Relaxed structures: TaWS2Se2

One point defect at a time was put into TaWS2Se2: W-on-Se antisite (next to 3 W); Se vacancy (next to 3 Ta); Ta vacancy. The perfect cell has 24 atoms. Its lattice was held, and the atoms relaxed.

TaWS2Se2 (P3m1), relaxed in r2SCAN+rVV10:
{"group": "P3m1", "cell": {"a": 3.311, "c": 12.713}, "sites": [["S", "1a", 0, 0, 0.3811], ["S", "1c", "2/3", "1/3", 0.6219], ["Se", "1a", 0, 0, 0.1248], ["Se", "1c", "2/3", "1/3", 0.8715], ["Ta", "1c", "2/3", "1/3", 0.2608], ["W", "1a", 0, 0, 0.7399]]}

TaWS2Se2 (P3m1), relaxed in rVV10:
{"group": "P3m1", "cell": {"a": 3.357, "c": 12.739}, "sites": [["S", "1a", 0, 0, 0.383], ["S", "1c", "2/3", "1/3", 0.6199], ["Se", "1a", 0, 0, 0.1232], ["Se", "1c", "2/3", "1/3", 0.8731], ["Ta", "1c", "2/3", "1/3", 0.2616], ["W", "1a", 0, 0, 0.7391]]}

A neutral W-on-Se antisite (next to 3 W) in TaWS2Se2 (P3m1), 24-atom cell, relaxed in r2SCAN+rVV10:
{"group": "P3m1", "cell": {"a": 6.622, "c": 12.713}, "sites": [["S", "1a", 0, 0, 0.6276], ["S", "1c", "2/3", "1/3", 0.374], ["S", "3d", 0.1693, 0.3386, 0.3675], ["S", "3d", 0.5008, 0.0015, 0.6329], ["Se", "1c", "2/3", "1/3", 0.1092], ["Se", "3d", 0.1647, 0.3293, 0.1137], ["Se", "3d", 0.5032, 0.0064, 0.8825], ["Ta", "1a", 0, 0, 0.2523], ["Ta", "3d", 0.5066, 0.0133, 0.2483], ["W", "1a", 0, 0, 0.8969], ["W", "1c", "2/3", "1/3", 0.748], ["W", "3d", 0.1593, 0.3185, 0.7524]]}

A neutral W-on-Se antisite (next to 3 W) in TaWS2Se2 (P3m1), 24-atom cell, relaxed in rVV10:
{"group": "P3m1", "cell": {"a": 6.714, "c": 12.739}, "sites": [["S", "1a", 0, 0, 0.6211], ["S", "1c", "2/3", "1/3", 0.3791], ["S", "3d", 0.169, 0.338, 0.3735], ["S", "3d", 0.501, 0.0021, 0.6273], ["Se", "1c", "2/3", "1/3", 0.1119], ["Se", "3d", 0.1649, 0.3298, 0.1157], ["Se", "3d", 0.5029, 0.0058, 0.8809], ["Ta", "1a", 0, 0, 0.2567], ["Ta", "3d", 0.5056, 0.0112, 0.2528], ["W", "1a", 0, 0, 0.8933], ["W", "1c", "2/3", "1/3", 0.7438], ["W", "3d", 0.1591, 0.3182, 0.7478]]}

A neutral Se vacancy (next to 3 Ta) in TaWS2Se2 (P3m1), 24-atom cell, relaxed in r2SCAN+rVV10:
{"group": "P3m1", "cell": {"a": 6.622, "c": 12.713}, "sites": [["S", "1a", 0, 0, 0.35], ["S", "1b", "1/3", "2/3", 0.6225], ["S", "3d", 0.0017, 0.5008, 0.3879], ["S", "3d", 0.3331, 0.1666, 0.6223], ["Se", "1b", "1/3", "2/3", 0.872], ["Se", "3d", 0.0032, 0.5016, 0.1234], ["Se", "3d", 0.3329, 0.1665, 0.872], ["Ta", "1b", "1/3", "2/3", 0.2618], ["Ta", "3d", 0.3664, 0.1832, 0.264], ["W", "1a", 0, 0, 0.7403], ["W", "3d", 0.0001, 0.5, 0.7405]]}

A neutral Se vacancy (next to 3 Ta) in TaWS2Se2 (P3m1), 24-atom cell, relaxed in rVV10:
{"group": "P3m1", "cell": {"a": 6.714, "c": 12.739}, "sites": [["S", "1a", 0, 0, 0.3507], ["S", "1b", "1/3", "2/3", 0.6211], ["S", "3d", 0.0023, 0.5012, 0.3893], ["S", "3d", 0.3331, 0.1666, 0.6208], ["Se", "1b", "1/3", "2/3", 0.874], ["Se", "3d", 0.0034, 0.5017, 0.1211], ["Se", "3d", 0.3327, 0.1664, 0.8742], ["Ta", "1b", "1/3", "2/3", 0.2619], ["Ta", "3d", 0.3668, 0.1834, 0.2641], ["W", "1a", 0, 0, 0.7401], ["W", "3d", 0.5, 0, 0.7403]]}

A neutral Ta vacancy in TaWS2Se2 (P3m1), 24-atom cell, relaxed in r2SCAN+rVV10:
{"group": "P3m1", "cell": {"a": 6.622, "c": 12.713}, "sites": [["S", "1a", 0, 0, 0.3842], ["S", "1b", "1/3", "2/3", 0.6201], ["S", "3d", 0.0079, 0.504, 0.3804], ["S", "3d", 0.3332, 0.1666, 0.6197], ["Se", "1a", 0, 0, 0.1372], ["Se", "1b", "1/3", "2/3", 0.8693], ["Se", "3d", 0.3326, 0.1663, 0.869], ["Se", "3d", 0.5112, 0.0224, 0.121], ["Ta", "3d", 0.3512, 0.1756, 0.2692], ["W", "1a", 0, 0, 0.7372], ["W", "3d", 0.5, 0.0001, 0.7375]]}

A neutral Ta vacancy in TaWS2Se2 (P3m1), 24-atom cell, relaxed in rVV10:
{"group": "P3m1", "cell": {"a": 6.714, "c": 12.739}, "sites": [["S", "1a", 0, 0, 0.3857], ["S", "1b", "1/3", "2/3", 0.6185], ["S", "3d", 0.0086, 0.5043, 0.3814], ["S", "3d", 0.3332, 0.1666, 0.618], ["Se", "1a", 0, 0, 0.1356], ["Se", "1b", "1/3", "2/3", 0.8714], ["Se", "3d", 0.3324, 0.1662, 0.871], ["Se", "3d", 0.5097, 0.0194, 0.1194], ["Ta", "3d", 0.3507, 0.1754, 0.2698], ["W", "1a", 0, 0, 0.7367], ["W", "3d", 0.5, 0.0001, 0.7371]]}
